Relaxed structures from a DFT study of InAs (F-43m) with Cd on 6.25% of the In sites (1.1×10²¹ cm⁻³); periodic array of neutral dopants, at the undoped r2SCAN+rVV10 lattice

They can include metastable forms, forms that only their symmetry keeps from distorting, and reference structures, such as a clean host or a free molecule. Many lattices were held, and may come from another functional.

A doped cell (CdIn15As16), relaxed in r2SCAN on the undoped crystal's lattice:
{"group": "I-43m", "cell": {"a": 12.165}, "sites": [["As", "8c", 0.1245, 0.1245, 0.1245], ["As", "24g", 0.1246, 0.1246, 0.6258], ["Cd", "2a", 0, 0, 0], ["In", "6b", 0, 0, 0.5], ["In", "24g", 0.0021, 0.2495, 0.2495]]}
